Relaxed structures: HfTaC2

The Hf and Ta atoms of HfTaC2 were arranged in different patterns on the sites that they share. All patterns used one cell of 12 atoms with 6 of these sites, and the atoms and the lattice relaxed.

HfTaC2 (P2/m), P4/mmm order, relaxed in r2SCAN (VASP):
{"group": "P2/m", "cell": {"a": 3.217, "b": 3.216, "c": 4.528, "beta": 90.06}, "sites": [["C", "1d", 0.5, 0, 0], ["C", "1f", 0, 0.5, 0.5], ["Hf", "1g", 0.5, 0, 0.5], ["Ta", "1b", 0, 0.5, 0]]}

HfTaC2 (P2/m), P4/mmm order, relaxed in PBE (VASP):
{"group": "P2/m", "cell": {"a": 3.225, "b": 3.224, "c": 4.541, "beta": 90.05}, "sites": [["C", "1d", 0.5, 0, 0], ["C", "1f", 0, 0.5, 0.5], ["Hf", "1g", 0.5, 0, 0.5], ["Ta", "1b", 0, 0.5, 0]]}

HfTaC2 (P2/m), P2/m order, relaxed in r2SCAN (VASP):
{"group": "P2/m", "cell": {"a": 5.566, "b": 3.213, "c": 7.86, "beta": 90.16}, "sites": [["C", "1a", 0, 0, 0], ["C", "1e", 0.5, 0.5, 0], ["C", "2m", 0.3246, 0, 0.6685], ["C", "2n", 0.1582, 0.5, 0.3355], ["Hf", "1h", 0.5, 0.5, 0.5], ["Hf", "2m", 0.3328, 0, 0.1689], ["Ta", "1c", 0, 0, 0.5], ["Ta", "2n", 0.1662, 0.5, 0.8368]]}
